Relaxed structures: Y5Si3

In Y5Si3, one Y atom in 20 (15-fold site) was replaced by Sr, Lu or Ta. All runs used one cell of 32 atoms, in which the atoms and the lattice relaxed.

Sr substituting for Y (15-fold site) in Y5Si3 (P63/mcm), 1 in 20, relaxed in r2SCAN:
{"group": "Amm2", "cell": {"a": 12.908, "b": 14.698, "c": 8.466}, "sites": [["Si", "2a", 0, 0, 0.6064], ["Si", "2b", 0.5, 0, 0.6143], ["Si", "4c", 0.2431, 0, 0.3944], ["Si", "4d", 0, 0.1967, 0.1967], ["Si", "4e", 0.5, 0.2049, 0.1952], ["Si", "8f", 0.2491, 0.1972, 0.8027], ["Sr", "2b", 0.5, 0, 0.2377], ["Y", "2a", 0, 0, 0.2455], ["Y", "4c", 0.2503, 0, 0.7574], ["Y", "4d", 0, 0.1213, 0.8777], ["Y", "4e", 0.5, 0.1233, 0.8793], ["Y", "8f", 0.1239, 0.1674, 0.5008], ["Y", "8f", 0.2458, 0.1222, 0.1211], ["Y", "8f", 0.374, 0.1652, 0.4991]]}

Sr substituting for Y (15-fold site) in Y5Si3 (P63/mcm), 1 in 20, relaxed in PBEsol:
{"group": "Amm2", "cell": {"a": 12.666, "b": 14.567, "c": 8.385}, "sites": [["Si", "2a", 0, 0, 0.6049], ["Si", "2b", 0.5, 0, 0.615], ["Si", "4c", 0.2418, 0, 0.395], ["Si", "4d", 0, 0.1969, 0.1971], ["Si", "4e", 0.5, 0.2051, 0.1956], ["Si", "8f", 0.2498, 0.1973, 0.8026], ["Sr", "2b", 0.5, 0, 0.2379], ["Y", "2a", 0, 0, 0.2457], ["Y", "4c", 0.25, 0, 0.756], ["Y", "4d", 0, 0.1214, 0.8772], ["Y", "4e", 0.5, 0.1242, 0.8791], ["Y", "8f", 0.1241, 0.168, 0.501], ["Y", "8f", 0.2456, 0.1228, 0.1217], ["Y", "8f", 0.374, 0.1645, 0.4988]]}

Sr substituting for Y (15-fold site) in Y5Si3 (P63/mcm), 1 in 20, relaxed in HSE06:
{"group": "Amm2", "cell": {"a": 12.875, "b": 14.662, "c": 8.448}, "sites": [["Si", "2a", 0, 0, 0.6056], ["Si", "2b", 0.5, 0, 0.6134], ["Si", "4c", 0.2429, 0, 0.3952], ["Si", "4d", 0, 0.1971, 0.1972], ["Si", "4e", 0.5, 0.2052, 0.1955], ["Si", "8f", 0.2491, 0.1977, 0.8023], ["Sr", "2b", 0.5, 0, 0.2379], ["Y", "2a", 0, 0, 0.2447], ["Y", "4c", 0.2502, 0, 0.758], ["Y", "4d", 0, 0.121, 0.878], ["Y", "4e", 0.5, 0.1226, 0.8797], ["Y", "8f", 0.1237, 0.1674, 0.5007], ["Y", "8f", 0.2462, 0.1217, 0.1205], ["Y", "8f", 0.374, 0.1652, 0.4992]]}

Lu substituting for Y (15-fold site) in Y5Si3 (P63/mcm), 1 in 20, relaxed in r2SCAN:
{"group": "Amm2", "cell": {"a": 12.783, "b": 14.613, "c": 8.446}, "sites": [["Lu", "2a", 0, 0, 0.2443], ["Si", "2a", 0, 0, 0.6041], ["Si", "2b", 0.5, 0, 0.606], ["Si", "4c", 0.2497, 0, 0.3941], ["Si", "4d", 0, 0.1949, 0.1972], ["Si", "4e", 0.5, 0.197, 0.1971], ["Si", "8f", 0.2496, 0.1969, 0.8033], ["Y", "2b", 0.5, 0, 0.2433], ["Y", "4c", 0.2505, 0, 0.7558], ["Y", "4d", 0, 0.1212, 0.8787], ["Y", "4e", 0.5, 0.1218, 0.8784], ["Y", "8f", 0.1246, 0.1663, 0.4999], ["Y", "8f", 0.2484, 0.1214, 0.1219], ["Y", "8f", 0.3748, 0.1669, 0.4998]]}

Lu substituting for Y (15-fold site) in Y5Si3 (P63/mcm), 1 in 20, relaxed in PBEsol:
{"group": "Amm2", "cell": {"a": 12.561, "b": 14.475, "c": 8.366}, "sites": [["Lu", "2a", 0, 0, 0.2444], ["Si", "2a", 0, 0, 0.6033], ["Si", "2b", 0.5, 0, 0.6051], ["Si", "4c", 0.2496, 0, 0.395], ["Si", "4d", 0, 0.1956, 0.1976], ["Si", "4e", 0.5, 0.1975, 0.1976], ["Si", "8f", 0.2498, 0.1974, 0.8027], ["Y", "2b", 0.5, 0, 0.2434], ["Y", "4c", 0.2505, 0, 0.7558], ["Y", "4d", 0, 0.1212, 0.8786], ["Y", "4e", 0.5, 0.1218, 0.8784], ["Y", "8f", 0.1247, 0.1665, 0.4999], ["Y", "8f", 0.2485, 0.1214, 0.1219], ["Y", "8f", 0.3748, 0.1668, 0.4998]]}

Lu substituting for Y (15-fold site) in Y5Si3 (P63/mcm), 1 in 20, relaxed in HSE06:
{"group": "Amm2", "cell": {"a": 12.751, "b": 14.586, "c": 8.428}, "sites": [["Lu", "2a", 0, 0, 0.243], ["Si", "2a", 0, 0, 0.6042], ["Si", "2b", 0.5, 0, 0.6054], ["Si", "4c", 0.2502, 0, 0.3947], ["Si", "4d", 0, 0.196, 0.1975], ["Si", "4e", 0.5, 0.1973, 0.1974], ["Si", "8f", 0.2497, 0.1972, 0.8029], ["Y", "2b", 0.5, 0, 0.243], ["Y", "4c", 0.2505, 0, 0.7565], ["Y", "4d", 0, 0.1211, 0.8789], ["Y", "4e", 0.5, 0.1215, 0.8787], ["Y", "8f", 0.1248, 0.1663, 0.4998], ["Y", "8f", 0.2488, 0.1212, 0.1216], ["Y", "8f", 0.3749, 0.1669, 0.4999]]}

Ta substituting for Y (15-fold site) in Y5Si3 (P63/mcm), 1 in 20, relaxed in r2SCAN:
{"group": "Amm2", "cell": {"a": 12.61, "b": 14.53, "c": 8.427}, "sites": [["Si", "2a", 0, 0, 0.596], ["Si", "2b", 0.5, 0, 0.6049], ["Si", "4c", 0.234, 0, 0.3927], ["Si", "4d", 0, 0.1821, 0.1984], ["Si", "4e", 0.5, 0.1976, 0.1973], ["Si", "8f", 0.2485, 0.1963, 0.8043], ["Ta", "2a", 0, 0, 0.2625], ["Y", "2b", 0.5, 0, 0.2402], ["Y", "4c", 0.2511, 0, 0.7511], ["Y", "4d", 0, 0.1195, 0.8783], ["Y", "4e", 0.5, 0.1225, 0.879], ["Y", "8f", 0.1215, 0.1686, 0.5], ["Y", "8f", 0.2422, 0.1212, 0.1237], ["Y", "8f", 0.3735, 0.1657, 0.4977]]}

Ta substituting for Y (15-fold site) in Y5Si3 (P63/mcm), 1 in 20, relaxed in PBEsol:
{"group": "Amm2", "cell": {"a": 12.39, "b": 14.392, "c": 8.347}, "sites": [["Si", "2a", 0, 0, 0.5924], ["Si", "2b", 0.5, 0, 0.6052], ["Si", "4c", 0.2295, 0, 0.3938], ["Si", "4d", 0, 0.1824, 0.1987], ["Si", "4e", 0.5, 0.1985, 0.1974], ["Si", "8f", 0.2499, 0.1969, 0.8037], ["Ta", "2a", 0, 0, 0.2622], ["Y", "2b", 0.5, 0, 0.2394], ["Y", "4c", 0.251, 0, 0.7517], ["Y", "4d", 0, 0.1189, 0.8776], ["Y", "4e", 0.5, 0.1228, 0.8793], ["Y", "8f", 0.1219, 0.1707, 0.5014], ["Y", "8f", 0.243, 0.1211, 0.1238], ["Y", "8f", 0.3734, 0.1638, 0.4971]]}

Ta substituting for Y (15-fold site) in Y5Si3 (P63/mcm), 1 in 20, relaxed in HSE06:
{"group": "Amm2", "cell": {"a": 12.577, "b": 14.499, "c": 8.404}, "sites": [["Si", "2a", 0, 0, 0.5964], ["Si", "2b", 0.5, 0, 0.6037], ["Si", "4c", 0.2337, 0, 0.3931], ["Si", "4d", 0, 0.1829, 0.1989], ["Si", "4e", 0.5, 0.1978, 0.1975], ["Si", "8f", 0.2484, 0.1966, 0.804], ["Ta", "2a", 0, 0, 0.261], ["Y", "2b", 0.5, 0, 0.2395], ["Y", "4c", 0.2507, 0, 0.7518], ["Y", "4d", 0, 0.1196, 0.8794], ["Y", "4e", 0.5, 0.1222, 0.8791], ["Y", "8f", 0.1214, 0.1682, 0.4999], ["Y", "8f", 0.2428, 0.1211, 0.1233], ["Y", "8f", 0.3735, 0.1657, 0.4977]]}
